Relaxed structures: C42H24N16O2

In C42H24N16O2, every O atom was replaced by S, Se or Te. Each began in the structure of C42H24N16O2, and the atoms and the lattice relaxed within its symmetry.

C42H24N16O2 (P-1), relaxed in r2SCAN+D3(BJ) (our DFT code):
{"group": "P-1", "cell": {"a": 6.978, "b": 11.192, "c": 11.328, "alpha": 91.68, "beta": 96.2, "gamma": 90.1}, "sites": [["C", "2i", 0.0036, 0.0641, 0.5009], ["C", "2i", 0.1233, 0.2432, 0.4754], ["C", "2i", 0.1254, 0.8521, 0.4666], ["C", "2i", 0.1299, 0.6506, 0.7966], ["C", "2i", 0.1299, 0.3187, 0.807], ["C", "2i", 0.1342, 0.9884, 0.8041], ["C", "2i", 0.3046, 0.7989, 0.9941], ["C", "2i", 0.3068, 0.4664, 0.0009], ["C", "2i", 0.3104, 0.1316, 0.0047], ["C", "2i", 0.3214, 0.6915, 0.8025], ["C", "2i", 0.3235, 0.356, 0.8111], ["C", "2i", 0.3272, 0.0272, 0.8111], ["C", "2i", 0.3889, 0.866, 0.0878], ["C", "2i", 0.3923, 0.5355, 0.0924], ["C", "2i", 0.395, 0.1988, 0.0985], ["C", "2i", 0.409, 0.764, 0.8976], ["C", "2i", 0.4109, 0.4287, 0.9049], ["C", "2i", 0.4147, 0.0974, 0.908], ["C", "2i", 0.419, 0.6498, 0.7071], ["C", "2i", 0.4253, 0.3143, 0.7173], ["C", "2i", 0.4306, 0.9914, 0.7164], ["H", "2i", 0.1063, 0.6594, 0.4621], ["H", "2i", 0.1333, 0.4946, 0.3479], ["H", "2i", 0.156, 0.7708, 0.9935], ["H", "2i", 0.1581, 0.4389, 0.0009], ["H", "2i", 0.162, 0.1033, 0.0042], ["H", "2i", 0.2185, 0.3135, 0.4548], ["H", "2i", 0.2632, 0.8605, 0.4332], ["H", "2i", 0.2786, 0.0915, 0.4336], ["H", "2i", 0.3061, 0.8904, 0.1602], ["H", "2i", 0.3106, 0.5639, 0.1642], ["H", "2i", 0.3124, 0.2232, 0.171], ["H", "2i", 0.3163, 0.5164, 0.4327], ["N", "2i", 0.0238, 0.0458, 0.202], ["N", "2i", 0.0257, 0.3881, 0.2123], ["N", "2i", 0.0288, 0.7133, 0.196], ["N", "2i", 0.0473, 0.7424, 0.484], ["N", "2i", 0.1575, 0.1268, 0.4659], ["N", "2i", 0.4833, 0.0393, 0.3609], ["N", "2i", 0.492, 0.7227, 0.3592], ["N", "2i", 0.4921, 0.6105, 0.6274], ["O", "2i", 0.1777, 0.5254, 0.4271]]}

C42H24N16O2 (P-1), relaxed in rVV10 (our DFT code):
{"group": "P-1", "cell": {"a": 6.974, "b": 11.274, "c": 11.363, "alpha": 88.14, "beta": 83.93, "gamma": 89.89}, "sites": [["C", "2i", 0.0032, 0.064, 0.4989], ["C", "2i", 0.1231, 0.2431, 0.5243], ["C", "2i", 0.1256, 0.6519, 0.2038], ["C", "2i", 0.1264, 0.3193, 0.1932], ["C", "2i", 0.1272, 0.8521, 0.5339], ["C", "2i", 0.1294, 0.9907, 0.1957], ["C", "2i", 0.3037, 0.7995, 0.0062], ["C", "2i", 0.3058, 0.4671, 0.9989], ["C", "2i", 0.3087, 0.1328, 0.9939], ["C", "2i", 0.3183, 0.6923, 0.1989], ["C", "2i", 0.3211, 0.3563, 0.1897], ["C", "2i", 0.3238, 0.0288, 0.1891], ["C", "2i", 0.3896, 0.866, 0.9121], ["C", "2i", 0.392, 0.5359, 0.9069], ["C", "2i", 0.395, 0.1993, 0.8997], ["C", "2i", 0.4077, 0.7643, 0.1037], ["C", "2i", 0.4098, 0.429, 0.0958], ["C", "2i", 0.4126, 0.0983, 0.0917], ["C", "2i", 0.4153, 0.6506, 0.2953], ["C", "2i", 0.4237, 0.314, 0.2837], ["C", "2i", 0.427, 0.9928, 0.2846], ["H", "2i", 0.1087, 0.6593, 0.539], ["H", "2i", 0.1346, 0.4912, 0.6536], ["H", "2i", 0.1541, 0.7719, 0.006], ["H", "2i", 0.1559, 0.4402, 0.9984], ["H", "2i", 0.1592, 0.105, 0.9937], ["H", "2i", 0.2185, 0.3134, 0.5448], ["H", "2i", 0.266, 0.8603, 0.5675], ["H", "2i", 0.281, 0.0912, 0.5665], ["H", "2i", 0.3064, 0.8905, 0.8391], ["H", "2i", 0.3097, 0.5647, 0.8349], ["H", "2i", 0.3121, 0.2239, 0.8266], ["H", "2i", 0.319, 0.5123, 0.5673], ["N", "2i", 0.03, 0.0433, 0.798], ["N", "2i", 0.0311, 0.3869, 0.7876], ["N", "2i", 0.0335, 0.7127, 0.8045], ["N", "2i", 0.0492, 0.7424, 0.5167], ["N", "2i", 0.1581, 0.1265, 0.5342], ["N", "2i", 0.4867, 0.038, 0.6372], ["N", "2i", 0.4876, 0.611, 0.3762], ["N", "2i", 0.4927, 0.7239, 0.6394], ["O", "2i", 0.1786, 0.5226, 0.5735]]}

C42H24N16S2 (P-1), relaxed in rVV10 (our DFT code):
{"group": "P-1", "cell": {"a": 6.794, "b": 11.794, "c": 11.815, "alpha": 91.56, "beta": 90.92, "gamma": 98.87}, "sites": [["C", "2i", 0.0146, 0.4999, 0.9398], ["C", "2i", 0.0958, 0.4633, 0.1469], ["C", "2i", 0.1117, 0.8134, 0.669], ["C", "2i", 0.112, 0.8063, 0.3311], ["C", "2i", 0.1245, 0.8035, 0.001], ["C", "2i", 0.163, 0.4689, 0.7777], ["C", "2i", 0.298, 0.9996, 0.2005], ["C", "2i", 0.3034, 0.0018, 0.5347], ["C", "2i", 0.3059, 0.8116, 0.2874], ["C", "2i", 0.3089, 0.9983, 0.8714], ["C", "2i", 0.3102, 0.8186, 0.6322], ["C", "2i", 0.3209, 0.8105, 0.9604], ["C", "2i", 0.3872, 0.0904, 0.1403], ["C", "2i", 0.3955, 0.09, 0.4721], ["C", "2i", 0.3976, 0.7139, 0.3062], ["C", "2i", 0.3991, 0.0899, 0.8121], ["C", "2i", 0.4006, 0.9058, 0.226], ["C", "2i", 0.4042, 0.9085, 0.5652], ["C", "2i", 0.4105, 0.7301, 0.6711], ["C", "2i", 0.4123, 0.9049, 0.8975], ["C", "2i", 0.4248, 0.7194, 0.9877], ["H", "2i", 0.0512, 0.4672, 0.3264], ["H", "2i", 0.1464, 0.9988, 0.2295], ["H", "2i", 0.1471, 0.348, 0.515], ["H", "2i", 0.1523, 0.0036, 0.5635], ["H", "2i", 0.157, 0.9973, 0.9], ["H", "2i", 0.2316, 0.4256, 0.1471], ["H", "2i", 0.27, 0.4449, 0.7177], ["H", "2i", 0.2876, 0.4235, 0.9305], ["H", "2i", 0.3051, 0.1605, 0.1224], ["H", "2i", 0.3155, 0.16, 0.4503], ["H", "2i", 0.3172, 0.16, 0.794], ["H", "2i", 0.3693, 0.4221, 0.4223], ["N", "2i", 0.0003, 0.5164, 0.7543], ["N", "2i", 0.0366, 0.2022, 0.9634], ["N", "2i", 0.0467, 0.2018, 0.6298], ["N", "2i", 0.0513, 0.1934, 0.2982], ["N", "2i", 0.1743, 0.4581, 0.8899], ["N", "2i", 0.4686, 0.631, 0.3202], ["N", "2i", 0.4883, 0.3552, 0.9895], ["N", "2i", 0.4904, 0.6571, 0.7068], ["S", "2i", 0.2186, 0.4561, 0.4826]]}

C42H24N16S2 (P-1), relaxed in r2SCAN+rVV10 (our DFT code):
{"group": "P-1", "cell": {"a": 6.84, "b": 11.682, "c": 11.693, "alpha": 92.27, "beta": 90.5, "gamma": 99.16}, "sites": [["C", "2i", 0.015, 0.4993, 0.9395], ["C", "2i", 0.0931, 0.465, 0.1475], ["C", "2i", 0.1153, 0.8123, 0.6687], ["C", "2i", 0.1155, 0.8068, 0.3312], ["C", "2i", 0.1284, 0.8027, 0.0017], ["C", "2i", 0.163, 0.4671, 0.777], ["C", "2i", 0.2994, 0.9998, 0.2002], ["C", "2i", 0.3049, 0.0009, 0.5345], ["C", "2i", 0.3083, 0.8129, 0.2882], ["C", "2i", 0.3107, 0.9969, 0.8717], ["C", "2i", 0.3123, 0.8183, 0.6321], ["C", "2i", 0.3234, 0.8101, 0.9616], ["C", "2i", 0.3873, 0.0905, 0.1395], ["C", "2i", 0.3958, 0.0894, 0.4719], ["C", "2i", 0.3997, 0.0884, 0.8119], ["C", "2i", 0.4008, 0.7164, 0.3088], ["C", "2i", 0.4017, 0.9068, 0.226], ["C", "2i", 0.4055, 0.9084, 0.5652], ["C", "2i", 0.411, 0.7302, 0.6715], ["C", "2i", 0.4138, 0.9042, 0.8982], ["C", "2i", 0.4266, 0.7198, 0.9899], ["H", "2i", 0.0475, 0.4706, 0.3274], ["H", "2i", 0.1481, 0.3504, 0.5127], ["H", "2i", 0.149, 0.9983, 0.2292], ["H", "2i", 0.1548, 0.0016, 0.5631], ["H", "2i", 0.16, 0.995, 0.9003], ["H", "2i", 0.2273, 0.4273, 0.1476], ["H", "2i", 0.2692, 0.4426, 0.7167], ["H", "2i", 0.2843, 0.4235, 0.93], ["H", "2i", 0.3061, 0.1602, 0.1211], ["H", "2i", 0.3166, 0.159, 0.4499], ["H", "2i", 0.3185, 0.1581, 0.7934], ["H", "2i", 0.3693, 0.4262, 0.4217], ["N", "2i", 0.0027, 0.5137, 0.7535], ["N", "2i", 0.0312, 0.203, 0.9634], ["N", "2i", 0.042, 0.2013, 0.6303], ["N", "2i", 0.0461, 0.195, 0.2989], ["N", "2i", 0.1733, 0.4577, 0.8894], ["N", "2i", 0.4731, 0.6349, 0.3245], ["N", "2i", 0.4872, 0.3539, 0.9862], ["N", "2i", 0.489, 0.6578, 0.7078], ["S", "2i", 0.2183, 0.4591, 0.4816]]}

C42H24N16S2 (P-1), relaxed in HSE06+D3(BJ) (our DFT code):
{"group": "P-1", "cell": {"a": 6.896, "b": 11.761, "c": 11.781, "alpha": 91.25, "beta": 98.06, "gamma": 90.37}, "sites": [["C", "2i", 0.0151, 0.9397, 0.4996], ["C", "2i", 0.0932, 0.1468, 0.4651], ["C", "2i", 0.1204, 0.6685, 0.8164], ["C", "2i", 0.1221, 0.3323, 0.8084], ["C", "2i", 0.1373, 0.0021, 0.8054], ["C", "2i", 0.1625, 0.7787, 0.4687], ["C", "2i", 0.3004, 0.2003, 0.9999], ["C", "2i", 0.3069, 0.5339, 0.0021], ["C", "2i", 0.3135, 0.2896, 0.8147], ["C", "2i", 0.3148, 0.8721, 0.9982], ["C", "2i", 0.3164, 0.6332, 0.8217], ["C", "2i", 0.3313, 0.9629, 0.813], ["C", "2i", 0.3851, 0.139, 0.0892], ["C", "2i", 0.3954, 0.4703, 0.0886], ["C", "2i", 0.4005, 0.8117, 0.0883], ["C", "2i", 0.4032, 0.2269, 0.9072], ["C", "2i", 0.407, 0.3098, 0.7183], ["C", "2i", 0.4075, 0.5663, 0.9099], ["C", "2i", 0.4142, 0.672, 0.7325], ["C", "2i", 0.4183, 0.8993, 0.9059], ["C", "2i", 0.4347, 0.9904, 0.7223], ["H", "2i", 0.0477, 0.3251, 0.4698], ["H", "2i", 0.1474, 0.513, 0.3509], ["H", "2i", 0.152, 0.2296, 0.9991], ["H", "2i", 0.1583, 0.5619, 0.0038], ["H", "2i", 0.1659, 0.9009, 0.9971], ["H", "2i", 0.2273, 0.1471, 0.4279], ["H", "2i", 0.2682, 0.7188, 0.4443], ["H", "2i", 0.2833, 0.9305, 0.4241], ["H", "2i", 0.3029, 0.1202, 0.1584], ["H", "2i", 0.3156, 0.447, 0.1575], ["H", "2i", 0.3183, 0.7927, 0.1575], ["H", "2i", 0.367, 0.4227, 0.425], ["N", "2i", 0.0023, 0.7551, 0.5145], ["N", "2i", 0.0211, 0.9648, 0.2007], ["N", "2i", 0.0336, 0.63, 0.2002], ["N", "2i", 0.0395, 0.301, 0.1903], ["N", "2i", 0.1729, 0.8901, 0.4589], ["N", "2i", 0.4794, 0.987, 0.3515], ["N", "2i", 0.4802, 0.3249, 0.6376], ["N", "2i", 0.4907, 0.7067, 0.6591], ["S", "2i", 0.2153, 0.4803, 0.4578]]}

C42H24N16Se2 (P-1), relaxed in rVV10 (our DFT code):
{"group": "P-1", "cell": {"a": 6.835, "b": 11.807, "c": 11.982, "alpha": 91.67, "beta": 91.22, "gamma": 98.94}, "sites": [["C", "2i", 0.0167, 0.4997, 0.9409], ["C", "2i", 0.0893, 0.4629, 0.1461], ["C", "2i", 0.1102, 0.8191, 0.6683], ["C", "2i", 0.1134, 0.8087, 0.3254], ["C", "2i", 0.1249, 0.8043, 0.9991], ["C", "2i", 0.1695, 0.4684, 0.7833], ["C", "2i", 0.3, 0.9992, 0.1972], ["C", "2i", 0.3047, 0.0035, 0.5328], ["C", "2i", 0.3061, 0.812, 0.2835], ["C", "2i", 0.3076, 0.8228, 0.6332], ["C", "2i", 0.3092, 0.9992, 0.8721], ["C", "2i", 0.3206, 0.8116, 0.9603], ["C", "2i", 0.3888, 0.0895, 0.1378], ["C", "2i", 0.3943, 0.7133, 0.3017], ["C", "2i", 0.3979, 0.0897, 0.4696], ["C", "2i", 0.3992, 0.0904, 0.8137], ["C", "2i", 0.4017, 0.9057, 0.2231], ["C", "2i", 0.4031, 0.9107, 0.5658], ["C", "2i", 0.4054, 0.735, 0.6746], ["C", "2i", 0.4118, 0.906, 0.8987], ["C", "2i", 0.424, 0.7207, 0.9872], ["H", "2i", 0.0393, 0.4671, 0.3222], ["H", "2i", 0.131, 0.3398, 0.5184], ["H", "2i", 0.1495, 0.9987, 0.2254], ["H", "2i", 0.1546, 0.0068, 0.5601], ["H", "2i", 0.1581, 0.9982, 0.8997], ["H", "2i", 0.2237, 0.4248, 0.1482], ["H", "2i", 0.2777, 0.4441, 0.7257], ["H", "2i", 0.2876, 0.4224, 0.9353], ["H", "2i", 0.3074, 0.1593, 0.1192], ["H", "2i", 0.3179, 0.1602, 0.7949], ["H", "2i", 0.3194, 0.1592, 0.4456], ["H", "2i", 0.3694, 0.4079, 0.4127], ["N", "2i", 0.0095, 0.5166, 0.7581], ["N", "2i", 0.036, 0.202, 0.9673], ["N", "2i", 0.045, 0.1966, 0.6376], ["N", "2i", 0.052, 0.187, 0.3004], ["N", "2i", 0.1764, 0.4573, 0.894], ["N", "2i", 0.4617, 0.6293, 0.3147], ["N", "2i", 0.4831, 0.6624, 0.7118], ["N", "2i", 0.4893, 0.3538, 0.9907], ["Se", "2i", 0.2214, 0.4557, 0.4824]]}

C42H24N16Se2 (P-1), relaxed in r2SCAN+rVV10 (our DFT code):
{"group": "P-1", "cell": {"a": 6.873, "b": 11.712, "c": 11.843, "alpha": 92.44, "beta": 90.84, "gamma": 99.41}, "sites": [["C", "2i", 0.0171, 0.4989, 0.9406], ["C", "2i", 0.0869, 0.4653, 0.147], ["C", "2i", 0.1124, 0.8181, 0.668], ["C", "2i", 0.1164, 0.8089, 0.3258], ["C", "2i", 0.1285, 0.803, 0], ["C", "2i", 0.1689, 0.4655, 0.7824], ["C", "2i", 0.3014, 0.9995, 0.1974], ["C", "2i", 0.3063, 0.003, 0.5333], ["C", "2i", 0.308, 0.8131, 0.284], ["C", "2i", 0.3082, 0.8224, 0.6326], ["C", "2i", 0.3111, 0.9976, 0.8727], ["C", "2i", 0.3228, 0.811, 0.9611], ["C", "2i", 0.3893, 0.0898, 0.1377], ["C", "2i", 0.3966, 0.7156, 0.3035], ["C", "2i", 0.3992, 0.0896, 0.4705], ["C", "2i", 0.4001, 0.0888, 0.814], ["C", "2i", 0.4026, 0.9067, 0.2231], ["C", "2i", 0.4035, 0.9105, 0.5654], ["C", "2i", 0.404, 0.7348, 0.6738], ["C", "2i", 0.413, 0.9052, 0.8991], ["C", "2i", 0.4254, 0.7209, 0.9887], ["H", "2i", 0.0363, 0.4715, 0.3235], ["H", "2i", 0.1292, 0.3428, 0.516], ["H", "2i", 0.1521, 0.9981, 0.226], ["H", "2i", 0.1575, 0.0057, 0.561], ["H", "2i", 0.1611, 0.9958, 0.9007], ["H", "2i", 0.2195, 0.4272, 0.1492], ["H", "2i", 0.2759, 0.4405, 0.7244], ["H", "2i", 0.2839, 0.4219, 0.9349], ["H", "2i", 0.3089, 0.1593, 0.1194], ["H", "2i", 0.3198, 0.1584, 0.7954], ["H", "2i", 0.3225, 0.1594, 0.4472], ["H", "2i", 0.3682, 0.4104, 0.4127], ["N", "2i", 0.0115, 0.5129, 0.7568], ["N", "2i", 0.0308, 0.2032, 0.9665], ["N", "2i", 0.0407, 0.1966, 0.6375], ["N", "2i", 0.0481, 0.1885, 0.3004], ["N", "2i", 0.175, 0.4562, 0.8936], ["N", "2i", 0.4648, 0.6329, 0.3179], ["N", "2i", 0.4795, 0.6626, 0.7113], ["N", "2i", 0.4885, 0.3525, 0.9883], ["Se", "2i", 0.221, 0.4579, 0.4814]]}

C42H24N16Se2 (P-1), relaxed in HSE06+D3(BJ) (our DFT code):
{"group": "P-1", "cell": {"a": 6.923, "b": 11.802, "c": 11.933, "alpha": 91.32, "beta": 90.7, "gamma": 98.25}, "sites": [["C", "2i", 0.0168, 0.4993, 0.9408], ["C", "2i", 0.0881, 0.4653, 0.1458], ["C", "2i", 0.1172, 0.8218, 0.6672], ["C", "2i", 0.1229, 0.8103, 0.3271], ["C", "2i", 0.1379, 0.8057, 0.0006], ["C", "2i", 0.1676, 0.4677, 0.7841], ["C", "2i", 0.3018, 0.9994, 0.1973], ["C", "2i", 0.3081, 0.0043, 0.5325], ["C", "2i", 0.3124, 0.8255, 0.6333], ["C", "2i", 0.3131, 0.8148, 0.2853], ["C", "2i", 0.3153, 0.9989, 0.8734], ["C", "2i", 0.3312, 0.8138, 0.9627], ["C", "2i", 0.3863, 0.0884, 0.1369], ["C", "2i", 0.3985, 0.0889, 0.4688], ["C", "2i", 0.4011, 0.0888, 0.814], ["C", "2i", 0.4033, 0.7174, 0.3043], ["C", "2i", 0.4038, 0.9069, 0.2238], ["C", "2i", 0.4055, 0.912, 0.5665], ["C", "2i", 0.4076, 0.7368, 0.6742], ["C", "2i", 0.418, 0.9067, 0.9005], ["C", "2i", 0.4342, 0.7231, 0.9892], ["H", "2i", 0.0382, 0.4707, 0.3208], ["H", "2i", 0.1337, 0.3439, 0.5172], ["H", "2i", 0.1542, 0.9988, 0.2261], ["H", "2i", 0.1605, 0.0077, 0.5596], ["H", "2i", 0.167, 0.9978, 0.9014], ["H", "2i", 0.2212, 0.428, 0.1478], ["H", "2i", 0.2742, 0.443, 0.7264], ["H", "2i", 0.2834, 0.4231, 0.9352], ["H", "2i", 0.3048, 0.1574, 0.118], ["H", "2i", 0.3194, 0.1578, 0.7949], ["H", "2i", 0.3211, 0.1579, 0.4441], ["H", "2i", 0.3691, 0.412, 0.4143], ["N", "2i", 0.0095, 0.5138, 0.7588], ["N", "2i", 0.0204, 0.2009, 0.9678], ["N", "2i", 0.0321, 0.1958, 0.6366], ["N", "2i", 0.042, 0.1843, 0.3034], ["N", "2i", 0.1747, 0.458, 0.8942], ["N", "2i", 0.4733, 0.6357, 0.3179], ["N", "2i", 0.4799, 0.3505, 0.9892], ["N", "2i", 0.4818, 0.6638, 0.7106], ["Se", "2i", 0.219, 0.4579, 0.4802]]}

C42H24N16Se2 (P-1), relaxed in LDA (SIESTA):
{"group": "P-1", "cell": {"a": 6.703, "b": 11.32, "c": 11.481, "alpha": 93.79, "beta": 100.28, "gamma": 92.34}, "sites": [["C", "2i", 0.0213, 0.9382, 0.5003], ["C", "2i", 0.0795, 0.1559, 0.458], ["C", "2i", 0.1071, 0.6759, 0.8131], ["C", "2i", 0.1082, 0.3368, 0.8067], ["C", "2i", 0.114, 0.0042, 0.8019], ["C", "2i", 0.1844, 0.7756, 0.4699], ["C", "2i", 0.2985, 0.2018, 0.9994], ["C", "2i", 0.3007, 0.536, 0.0024], ["C", "2i", 0.3033, 0.2914, 0.8089], ["C", "2i", 0.3037, 0.8733, 0.0006], ["C", "2i", 0.307, 0.6372, 0.8169], ["C", "2i", 0.3135, 0.9634, 0.8087], ["C", "2i", 0.3891, 0.3063, 0.7061], ["C", "2i", 0.3894, 0.1381, 0.091], ["C", "2i", 0.3948, 0.4698, 0.0915], ["C", "2i", 0.3965, 0.8115, 0.0937], ["C", "2i", 0.4018, 0.2279, 0.9041], ["C", "2i", 0.403, 0.5678, 0.9085], ["C", "2i", 0.4076, 0.8998, 0.9054], ["C", "2i", 0.4143, 0.6743, 0.7293], ["C", "2i", 0.4218, 0.9888, 0.7169], ["H", "2i", 0.0252, 0.342, 0.4615], ["H", "2i", 0.1426, 0.2332, 0.9999], ["H", "2i", 0.1447, 0.5665, 0.005], ["H", "2i", 0.1468, 0.523, 0.3241], ["H", "2i", 0.1472, 0.9044, 0.0005], ["H", "2i", 0.2189, 0.1607, 0.4173], ["H", "2i", 0.298, 0.9387, 0.4184], ["H", "2i", 0.3036, 0.7163, 0.4453], ["H", "2i", 0.3049, 0.1178, 0.1638], ["H", "2i", 0.312, 0.4444, 0.1636], ["H", "2i", 0.3134, 0.7924, 0.1674], ["H", "2i", 0.3655, 0.3881, 0.4002], ["N", "2i", 0.0265, 0.7459, 0.5217], ["N", "2i", 0.0515, 0.9604, 0.201], ["N", "2i", 0.0533, 0.6214, 0.1998], ["N", "2i", 0.0596, 0.2906, 0.1897], ["N", "2i", 0.183, 0.8922, 0.4562], ["N", "2i", 0.454, 0.3152, 0.6171], ["N", "2i", 0.4806, 0.9926, 0.3573], ["N", "2i", 0.4869, 0.2976, 0.3421], ["Se", "2i", 0.2309, 0.485, 0.4471]]}

C42H24N16Te2 (P-1), relaxed in rVV10 (our DFT code) (doubtful: two programs disagree under rVV10):
{"group": "P-1", "cell": {"a": 6.861, "b": 11.445, "c": 12.797, "alpha": 89.47, "beta": 88.3, "gamma": 84.09}, "sites": [["C", "2i", 0.009, 0.493, 0.0557], ["C", "2i", 0.1132, 0.5527, 0.8706], ["C", "2i", 0.1278, 0.194, 0.9982], ["C", "2i", 0.129, 0.1904, 0.6914], ["C", "2i", 0.1378, 0.1675, 0.3211], ["C", "2i", 0.1458, 0.5019, 0.2106], ["C", "2i", 0.3044, 0.9957, 0.4712], ["C", "2i", 0.3049, 0.0034, 0.8196], ["C", "2i", 0.3059, 0.9925, 0.1194], ["C", "2i", 0.3178, 0.1955, 0.7312], ["C", "2i", 0.3237, 0.1862, 0.0315], ["C", "2i", 0.3342, 0.166, 0.3526], ["C", "2i", 0.3837, 0.916, 0.543], ["C", "2i", 0.3899, 0.912, 0.8778], ["C", "2i", 0.3924, 0.8997, 0.176], ["C", "2i", 0.4056, 0.3001, 0.7116], ["C", "2i", 0.41, 0.101, 0.7909], ["C", "2i", 0.4115, 0.0898, 0.0903], ["C", "2i", 0.4173, 0.083, 0.4258], ["C", "2i", 0.4294, 0.2816, 0.0025], ["C", "2i", 0.4401, 0.2523, 0.3031], ["H", "2i", 0.0817, 0.5727, 0.7052], ["H", "2i", 0.1248, 0.6875, 0.4544], ["H", "2i", 0.1543, 0.9915, 0.4471], ["H", "2i", 0.1551, 0.0013, 0.7944], ["H", "2i", 0.1552, 0.9911, 0.0953], ["H", "2i", 0.2489, 0.5181, 0.2703], ["H", "2i", 0.2528, 0.5883, 0.8763], ["H", "2i", 0.288, 0.5648, 0.0763], ["H", "2i", 0.2943, 0.8516, 0.5778], ["H", "2i", 0.3056, 0.8394, 0.8994], ["H", "2i", 0.3084, 0.8267, 0.1969], ["H", "2i", 0.4367, 0.6166, 0.527], ["N", "2i", 0.0239, 0.5461, 0.7761], ["N", "2i", 0.024, 0.828, 0.7065], ["N", "2i", 0.0264, 0.8148, 0.3429], ["N", "2i", 0.0331, 0.796, 0.0311], ["N", "2i", 0.1684, 0.5261, 0.1088], ["N", "2i", 0.4742, 0.3886, 0.6967], ["N", "2i", 0.4779, 0.6759, 0.7403], ["N", "2i", 0.4834, 0.6395, 0.0218], ["Te", "2i", 0.2172, 0.5659, 0.519]]}

C42H24N16Te2 (P-1), relaxed in SCAN+rVV10 (VASP):
{"group": "P-1", "cell": {"a": 6.838, "b": 11.328, "c": 12.62, "alpha": 90.17, "beta": 91.33, "gamma": 96.01}, "sites": [["C", "2i", 0.0088, 0.5072, 0.9442], ["C", "2i", 0.1128, 0.4468, 0.1289], ["C", "2i", 0.1236, 0.8047, 0.3048], ["C", "2i", 0.1326, 0.8053, 0.9999], ["C", "2i", 0.1419, 0.8321, 0.6807], ["C", "2i", 0.1454, 0.4993, 0.7878], ["C", "2i", 0.3007, 0.9938, 0.1805], ["C", "2i", 0.3053, 0.0039, 0.5304], ["C", "2i", 0.3098, 0.0083, 0.8803], ["C", "2i", 0.3138, 0.8008, 0.2664], ["C", "2i", 0.3282, 0.8137, 0.9661], ["C", "2i", 0.3385, 0.8348, 0.6489], ["C", "2i", 0.3821, 0.0831, 0.4577], ["C", "2i", 0.3857, 0.0863, 0.1236], ["C", "2i", 0.3963, 0.1022, 0.825], ["C", "2i", 0.4026, 0.6968, 0.2867], ["C", "2i", 0.4061, 0.8961, 0.2077], ["C", "2i", 0.4155, 0.9109, 0.908], ["C", "2i", 0.4199, 0.9177, 0.5752], ["C", "2i", 0.4343, 0.719, 0.9957], ["C", "2i", 0.4445, 0.7486, 0.6972], ["H", "2i", 0.0805, 0.4258, 0.2953], ["H", "2i", 0.1226, 0.3192, 0.5499], ["H", "2i", 0.1504, 0.9945, 0.2054], ["H", "2i", 0.156, 0.0074, 0.5562], ["H", "2i", 0.1591, 0.0087, 0.9048], ["H", "2i", 0.2484, 0.4837, 0.7271], ["H", "2i", 0.252, 0.4113, 0.1221], ["H", "2i", 0.2867, 0.4357, 0.922], ["H", "2i", 0.292, 0.1472, 0.4234], ["H", "2i", 0.3017, 0.1592, 0.103], ["H", "2i", 0.3128, 0.1757, 0.8055], ["H", "2i", 0.4338, 0.384, 0.476], ["N", "2i", 0.0202, 0.1736, 0.2921], ["N", "2i", 0.0235, 0.4527, 0.2244], ["N", "2i", 0.0281, 0.205, 0.9703], ["N", "2i", 0.0329, 0.1902, 0.662], ["N", "2i", 0.168, 0.4745, 0.8898], ["N", "2i", 0.4721, 0.6088, 0.3025], ["N", "2i", 0.4735, 0.3232, 0.26], ["N", "2i", 0.4795, 0.3597, 0.9785], ["Te", "2i", 0.2171, 0.4368, 0.4814]]}
